Relaxed structures: WSnS4

In WSnS4, every W atom was replaced by Nb, Mo or Ta. Each began in the structure of WSnS4, and the atoms and the lattice relaxed within its symmetry.

WSnS4 (P-6m2), relaxed in PBE+D3(BJ) (VASP):
{"group": "P-6m2", "cell": {"a": 3.361, "c": 11.968}, "sites": [["S", "2g", 0, 0, 0.1259], ["S", "2i", "2/3", "1/3", 0.3626], ["Sn", "1b", 0, 0, 0.5], ["W", "1e", "2/3", "1/3", 0]]}

WSnS4 (P-6m2), relaxed in LDA (GPAW):
{"group": "P-6m2", "cell": {"a": 3.327, "c": 11.795}, "sites": [["S", "2g", 0, 0, 0.1264], ["S", "2i", "2/3", "1/3", 0.3617], ["Sn", "1b", 0, 0, 0.5], ["W", "1e", "2/3", "1/3", 0]]}

WSnS4 (P-6m2), relaxed in optB88-vdW (CP2K):
{"group": "P-6m2", "cell": {"a": 3.415, "c": 12.25}, "sites": [["S", "2g", 0, 0, 0.123], ["S", "2i", "2/3", "1/3", 0.3642], ["Sn", "1b", 0, 0, 0.5], ["W", "1e", "2/3", "1/3", 0]]}

NbSnS4 (P-6m2), unstable to distortion according to a learned potential, relaxed in PBE+D3(BJ) (VASP):
{"group": "P-6m2", "cell": {"a": 3.442, "c": 11.703}, "sites": [["Nb", "1e", "2/3", "1/3", 0], ["S", "2g", 0, 0, 0.1295], ["S", "2i", "2/3", "1/3", 0.3601], ["Sn", "1b", 0, 0, 0.5]]}

NbSnS4 (P-6m2), unstable to distortion according to a learned potential, relaxed in LDA (GPAW):
{"group": "P-6m2", "cell": {"a": 3.409, "c": 11.438}, "sites": [["Nb", "1e", "2/3", "1/3", 0], ["S", "2g", 0, 0, 0.1308], ["S", "2i", "2/3", "1/3", 0.3577], ["Sn", "1b", 0, 0, 0.5]]}

NbSnS4 (P-6m2), unstable to distortion according to a learned potential, relaxed in optB88-vdW (CP2K):
{"group": "P-6m2", "cell": {"a": 3.503, "c": 12.0}, "sites": [["Nb", "1e", "2/3", "1/3", 0], ["S", "2g", 0, 0, 0.1266], ["S", "2i", "2/3", "1/3", 0.3618], ["Sn", "1b", 0, 0, 0.5]]}

MoSnS4 (P-6m2), relaxed in PBE+D3(BJ) (VASP):
{"group": "P-6m2", "cell": {"a": 3.367, "c": 11.876}, "sites": [["Mo", "1e", "2/3", "1/3", 0], ["S", "2g", 0, 0, 0.1262], ["S", "2i", "2/3", "1/3", 0.3616], ["Sn", "1b", 0, 0, 0.5]]}

MoSnS4 (P-6m2), relaxed in optB88-vdW (CP2K):
{"group": "P-6m2", "cell": {"a": 3.427, "c": 12.14}, "sites": [["Mo", "1e", "2/3", "1/3", 0], ["S", "2g", 0, 0, 0.124], ["S", "2i", "2/3", "1/3", 0.3631], ["Sn", "1b", 0, 0, 0.5]]}

TaSnS4 (P-6m2), unstable to distortion according to a learned potential, relaxed in LDA (GPAW):
{"group": "P-6m2", "cell": {"a": 3.399, "c": 11.59}, "sites": [["S", "2g", 0, 0, 0.1298], ["S", "2i", "2/3", "1/3", 0.3596], ["Sn", "1b", 0, 0, 0.5], ["Ta", "1e", "2/3", "1/3", 0]]}

TaSnS4 (P-6m2), unstable to distortion according to a learned potential, relaxed in optB88-vdW (CP2K):
{"group": "P-6m2", "cell": {"a": 3.483, "c": 12.183}, "sites": [["S", "2g", 0, 0, 0.125], ["S", "2i", "2/3", "1/3", 0.3638], ["Sn", "1b", 0, 0, 0.5], ["Ta", "1e", "2/3", "1/3", 0]]}
